Relaxed structures: GaVC2

In GaVC2, one V atom in 7 was replaced by Ge, Hf or W. All runs used one cell of 28 atoms, in which the atoms and the lattice relaxed.

Ge substituting for V in GaVC2 (R3m), 1 in 7, relaxed in PBE (GPAW):
{"group": "R3", "cell": {"a": 8.749, "c": 15.865}, "sites": [["C", "3a", 0, 0, 0.0547], ["C", "3a", 0, 0, 0.5595], ["C", "9b", 0.0449, 0.8055, 0.2283], ["C", "9b", 0.0476, 0.8094, 0.7129], ["C", "9b", 0.1394, 0.4257, 0.5588], ["C", "9b", 0.1444, 0.427, 0.0458], ["Ga", "3a", 0, 0, 0.4246], ["Ga", "9b", 0.0458, 0.81, 0.0947], ["Ga", "9b", 0.1414, 0.4267, 0.426], ["Ge", "3a", 0, 0, 0.9328], ["V", "9b", 0.0477, 0.8114, 0.5967], ["V", "9b", 0.1426, 0.4311, 0.9296]]}

Hf substituting for V in GaVC2 (R3m), 1 in 7, relaxed in PBE (GPAW):
{"group": "R3", "cell": {"a": 8.83, "c": 15.84}, "sites": [["C", "3a", 0, 0, 0.0573], ["C", "3a", 0, 0, 0.5603], ["C", "9b", 0.039, 0.8018, 0.2293], ["C", "9b", 0.0474, 0.8105, 0.7143], ["C", "9b", 0.1234, 0.4038, 0.558], ["C", "9b", 0.146, 0.4277, 0.0466], ["Ga", "3a", 0, 0, 0.4254], ["Ga", "9b", 0.0452, 0.8083, 0.0945], ["Ga", "9b", 0.1393, 0.4243, 0.4238], ["Hf", "3a", 0, 0, 0.9262], ["V", "9b", 0.0456, 0.8121, 0.5971], ["V", "9b", 0.1408, 0.4344, 0.9301]]}

W substituting for V in GaVC2 (R3m), 1 in 7, spin-polarized, relaxed in PBE (GPAW):
{"group": "R3", "cell": {"a": 8.79, "c": 15.766}, "sites": [["C", "3a", 0, 0, 0.05], ["C", "3a", 0, 0, 0.5617], ["C", "9b", 0.0479, 0.8099, 0.2292], ["C", "9b", 0.0481, 0.809, 0.7133], ["C", "9b", 0.1418, 0.4275, 0.5599], ["C", "9b", 0.1441, 0.4283, 0.0471], ["Ga", "3a", 0, 0, 0.4258], ["Ga", "9b", 0.0479, 0.8071, 0.0943], ["Ga", "9b", 0.1422, 0.4276, 0.423], ["V", "9b", 0.0462, 0.8096, 0.5969], ["V", "9b", 0.1443, 0.4301, 0.9306], ["W", "3a", 0, 0, 0.9293]]}
